Relaxed structures: Ta6Pt7

In Ta6Pt7, every Ta atom was replaced by V, Nb or Mo. Each began in the structure of Ta6Pt7, and the atoms and the lattice relaxed within its symmetry.

Ta6Pt7 (R-3m), relaxed in PBEsol:
{"group": "R-3m", "cell": {"a": 5.173, "c": 27.451}, "sites": [["Pt", "3a", 0, 0, 0], ["Pt", "18h", 0.0012, 0.5006, 0.4137], ["Ta", "6c", 0, 0, 0.1671], ["Ta", "6c", 0, 0, 0.3466], ["Ta", "6c", 0, 0, 0.453]]}

Ta6Pt7 (R-3m), relaxed in HISS:
{"group": "R-3m", "cell": {"a": 5.169, "c": 27.498}, "sites": [["Pt", "3a", 0, 0, 0], ["Pt", "18h", 0.0006, 0.5003, 0.4137], ["Ta", "6c", 0, 0, 0.1675], ["Ta", "6c", 0, 0, 0.3454], ["Ta", "6c", 0, 0, 0.4529]]}

V6Pt7 (R-3m), spin-polarized, unstable to distortion according to a learned potential, relaxed in r2SCAN (doubtful):
{"group": "R-3m", "cell": {"a": 5.148, "c": 26.339}, "sites": [["Pt", "3a", 0, 0, 0], ["Pt", "18h", 0.0006, 0.5003, 0.4182], ["V", "6c", 0, 0, 0.1664], ["V", "6c", 0, 0, 0.3515], ["V", "6c", 0, 0, 0.4589]]}

Nb6Pt7 (R-3m), relaxed in PBEsol:
{"group": "R-3m", "cell": {"a": 5.189, "c": 27.358}, "sites": [["Nb", "6c", 0, 0, 0.1672], ["Nb", "6c", 0, 0, 0.3474], ["Nb", "6c", 0, 0, 0.4536], ["Pt", "3a", 0, 0, 0], ["Pt", "18h", 0.0012, 0.5006, 0.4138]]}

Nb6Pt7 (R-3m), relaxed in HISS:
{"group": "R-3m", "cell": {"a": 5.184, "c": 27.354}, "sites": [["Nb", "6c", 0, 0, 0.1671], ["Nb", "6c", 0, 0, 0.3477], ["Nb", "6c", 0, 0, 0.454], ["Pt", "3a", 0, 0, 0], ["Pt", "18h", 0.0006, 0.5003, 0.414]]}

Mo6Pt7 (R-3m), unstable to distortion according to a learned potential, relaxed in r2SCAN:
{"group": "R-3m", "cell": {"a": 5.128, "c": 27.039}, "sites": [["Mo", "6c", 0, 0, 0.1675], ["Mo", "6c", 0, 0, 0.3472], ["Mo", "6c", 0, 0, 0.4569], ["Pt", "3a", 0, 0, 0], ["Pt", "18h", 0.002, 0.501, 0.4146]]}

Mo6Pt7 (R-3m), unstable to distortion according to a learned potential, relaxed in HSE06:
{"group": "R-3m", "cell": {"a": 5.098, "c": 26.982}, "sites": [["Mo", "6c", 0, 0, 0.1678], ["Mo", "6c", 0, 0, 0.3464], ["Mo", "6c", 0, 0, 0.4573], ["Pt", "3a", 0, 0, 0], ["Pt", "18h", 0.0017, 0.5009, 0.4147]]}

Mo6Pt7 (R-3m), unstable to distortion according to a learned potential, relaxed in HISS:
{"group": "R-3m", "cell": {"a": 5.077, "c": 26.94}, "sites": [["Mo", "6c", 0, 0, 0.1677], ["Mo", "6c", 0, 0, 0.346], ["Mo", "6c", 0, 0, 0.4575], ["Pt", "3a", 0, 0, 0], ["Pt", "18h", 0.0014, 0.5007, 0.4147]]}

Mo6Pt7 (R-3m), held on the lattice of Ta6Pt7, relaxed in PBEsol:
{"group": "R-3m", "cell": {"a": 5.173, "c": 27.451}, "sites": [["Mo", "6c", 0, 0, 0.1677], ["Mo", "6c", 0, 0, 0.3469], ["Mo", "6c", 0, 0, 0.4571], ["Pt", "3a", 0, 0, 0], ["Pt", "18h", 0.0018, 0.5009, 0.415]]}

Mo6Pt7 (R-3m), held on the lattice of Ta6Pt7, relaxed in r2SCAN:
{"group": "R-3m", "cell": {"a": 5.197, "c": 27.59}, "sites": [["Mo", "6c", 0, 0, 0.1679], ["Mo", "6c", 0, 0, 0.3458], ["Mo", "6c", 0, 0, 0.4576], ["Pt", "3a", 0, 0, 0], ["Pt", "18h", 0.0016, 0.5008, 0.4151]]}

Mo6Pt7 (R-3m), held on the lattice of Ta6Pt7, relaxed in HISS:
{"group": "R-3m", "cell": {"a": 5.169, "c": 27.497}, "sites": [["Mo", "6c", 0, 0, 0.1681], ["Mo", "6c", 0, 0, 0.3442], ["Mo", "6c", 0, 0, 0.4583], ["Pt", "3a", 0, 0, 0], ["Pt", "18h", 0.001, 0.5005, 0.4154]]}
